Monoclinic MgZnHg4S5Se from first principles

MgZnHg4S5Se was modelled from MgZn5S5Se (Cm; itself made from ZnS by substitution) by replacing 80% of the Zn by Hg in an ordered pattern.

Method
Our DFT code relaxed the cell in r2SCAN, with our DFT code's soft PAW datasets, plane waves to 500 eV, Gaussian smearing of 0.02 eV. That geometry also served for the hybrid HSE06 (VASP). A copy was also relaxed with PBEsol (our DFT code).

Computing times, on virtual CPUs of a shared Intel Xeon server
Method | k-points | One run
r2SCAN (our DFT code) | 6×3×6 | 2.2 min on 2 CPUs
r2SCAN (VASP) | 6×3×6 | not given
PBEsol (our DFT code) | 6×3×6 | 2.3 min on 1 CPU
LAK (VASP) | 6×3×6 | not given
MVS (VASP) | 6×3×6 | not given
HSE06 (VASP) | 4×2×4 | not given
One run is the wall time to compute the 12-atom cell from scratch, at fixed geometry with those k-points, plus any analysis of its bands, orbitals and charges, which differs between methods.

Spin-orbit coupling is left out of the properties listed below, though the crystal holds Hg. The formation energy's elemental references include the S8 molecule.

Structure
The crystal is monoclinic (Cm). Its primitive cell in POSCAR format:
MgZnHg4S5Se
1.0
0 4.1095 0
-1.9098 0 8.0427
8.9981 -2.0548 -0.0174
Mg S Hg Zn Se
1 5 4 1 1
Direct
0.6756 0.8231 0.3511
0.2528 0.8558 0.5055
0.2571 0.3957 0.5143
0.9162 0.2061 0.8323
0.9027 0.702 0.8054
0.5826 0.5559 0.1653
0.9962 0.9878 0.9924
0.9944 0.5056 0.9889
0.6685 0.3519 0.337
0.3289 0.162 0.6579
0.3329 0.6674 0.6657
0.5921 0.0368 0.1842

Properties
Property | Method and value
Band gap (eV) | r2SCAN gives 0.51, HSE06 gives 1.08, PBEsol gives 0.12
Formation energy (eV/atom) | r2SCAN gives −0.574, PBEsol gives −0.484
Volume per atom (Å³) | r2SCAN gives 24.77, PBEsol gives 24.25
Bulk modulus (GPa) | PBEsol gives 60

In r2SCAN the gap is direct; the valence edge is mainly S p and Se p; the conduction edge is mainly Hg s and S s.

Stability
At 0 K, r2SCAN finds no imaginary vibration at the zone centre. Its r2SCAN energy of mixing from MgZn5S5Se and MgHg5S5Se in the Cm structure is +3 meV/atom.